Ti3MoSi2 (P4/mmm)

This crystal was modelled from Ti3MoGa2 (P4/mmm) by replacing Ga by Si.

Our DFT code relaxed the cell in r2SCAN, with our DFT code's soft PAW datasets, plane waves to 500 eV, Gaussian smearing of 0.1 eV. A copy was also relaxed with PBEsol (our DFT code).

Computing times, on virtual CPUs of a shared AMD EPYC server
Method | k-points | One run
r2SCAN (our DFT code) | 12×12×4 | 35 s on 1 CPU
PBEsol (our DFT code) | 12×12×4 | 25 s on 1 CPU
r2SCAN+rVV10 (VASP) | 12×12×4 | not given
mBEEF (VASP) | 12×12×4 | not given
HSE06 (our DFT code) | 10×10×3 | 52 s on 2 CPUs
HISS (our DFT code) | 10×10×3 | 60 s on 2 CPUs
One run is the wall time to compute the 6-atom cell from scratch, at fixed geometry with those k-points, plus any analysis of its bands, orbitals and charges, which differs between methods.

The plasma energy is the unscreened one, from the bands' slopes on the Fermi surface, which was sampled on a fine grid of its own, and not on the k-mesh. It is not the plasmon's energy, which is shifted by transitions between bands. Among metals that have been measured, Drude fits to optical data mostly come within 10% of such values for simple and noble metals. They are up to about 40% lower for transition metals and their compounds, and lower still for strongly correlated ones. The mean over directions is a root mean square. The resistivity is only the part that phonons cause in a perfect, ordered crystal, by the Boltzmann equation with harmonic phonons and no thermal expansion. In tests, half of 74 compounds measured 1.1 to 2 times r2SCAN's value, or 1.2 to 2.1 times PBEsol's, in part from their defects. A quarter measured more, carbides often several times as much, and a few about a third less than was computed. With a mean free path under about 3 nm a real metal's resistivity begins to saturate. That is left out, and may be why PBEsol puts titanium's and vanadium's about 25% high. Vanadium's is 60% high in r2SCAN, which makes its coupling too strong. The mean over directions is the inverse of the mean conductivity, and is near a polycrystal's value.

The crystal is tetragonal, P4/mmm (No. 123), with a = 3.305 Å, c = 8.249 Å. Its sites are Ti 1a (0, 0, 0), 2g (0, 0, 0.322); Si 2h (1/2, 1/2, 0.168); Mo 1d (1/2, 1/2, 1/2).

Method | Formation energy (eV/atom) | Volume per atom (Å³) | Resistivity from phonons at 300 K (mean over directions), in μΩ cm | Drude plasma energy (mean over directions), in eV
r2SCAN | −0.467 | 15.02 | 70.4 | 2.73
PBEsol | −0.514 | 14.69 | 70.7 | 2.81

It has no band gap in r2SCAN, and the states at the Fermi level are mainly Ti d. It has none in HSE06 or HISS either.

At 0 K, r2SCAN finds no imaginary vibration in a supercell of 192 atoms.